Crystal record: Y3NbO7 (Pnma)

This crystal was derived from La3NbO7 (Pnma) by replacing La by Y.

How was it computed?
The geometry is from r2SCAN (our DFT code, 500 eV cutoff) under symmetry constraints. Single-point runs followed with the hybrid HSE06 (our DFT code). Values from PBEsol (our DFT code) and the machine-learned potential MACE-MPA-0+D3(BJ) follow a separate relaxation.

Computing times, on virtual CPUs of a shared AMD EPYC server
Method | k-points | One run
r2SCAN (our DFT code) | 3×2×3 | 76 s on 2 CPUs
PBEsol (our DFT code) | 3×2×3 | 68 s on 2 CPUs
mBEEF (VASP) | 3×2×3 | not given
r2SCAN (our DFT code, second run) | 3×2×3 | 39 s on 2 CPUs
HSE06 (our DFT code) | 2×1×2 | 58 s on 2 CPUs
HSE12 (our DFT code) | 2×1×2 | 71 s on 2 CPUs
MACE-MPA-0+D3(BJ) | n/a | 1 s on 1 CPU
One run is the wall time to compute the 44-atom cell from scratch, at fixed geometry with those k-points, plus any analysis of its bands, orbitals and charges, which differs between methods.

Where are the atoms?
Orthorhombic, Pnma (No. 62), with a = 7.391 Å, b = 10.531 Å, c = 7.481 Å
O 8d (0.242, 0.6163, 0.270), 8d (0.038, 0.1249, 0.454), 8d (0.457, 0.1105, 0.410), 4c (0.249, 1/4, 0.161)
Nb 4c (0.004, 1/4, 0.247)
Y 8d (0.251, 0.0219, 0.037), 4c (0.015, 1/4, 0.705)

Nb has 6 O at 1.91 to 2.05 Å.

What does the calculation predict?
Property | Method and value
Band gap (eV) | r2SCAN gives 3.49, HSE06 gives 4.53, PBEsol gives 3.06
Formation energy (eV/atom) | r2SCAN gives −3.643, PBEsol gives −3.419, MACE-MPA-0+D3(BJ) gives −3.506
Volume per atom (Å³) | r2SCAN gives 13.23, PBEsol gives 13.00, MACE-MPA-0+D3(BJ) gives 13.42
Mean static permittivity | r2SCAN gives 24.8, PBEsol gives 25.3
Bulk modulus (GPa) | PBEsol gives 138, MACE-MPA-0+D3(BJ) gives 133
Harmonic-mean hole mass (m_e) | r2SCAN gives 2.95, PBEsol gives 3.13

In r2SCAN the gap is direct; the valence edge is mainly O p; the conduction edge is mainly Nb d.

What has been measured?
A sample of this composition has been made, with a cell that fits Fm-3m (Winiarz et al., 2018).

What is known of its stability?
At 0 K, r2SCAN finds no imaginary vibration at the zone centre.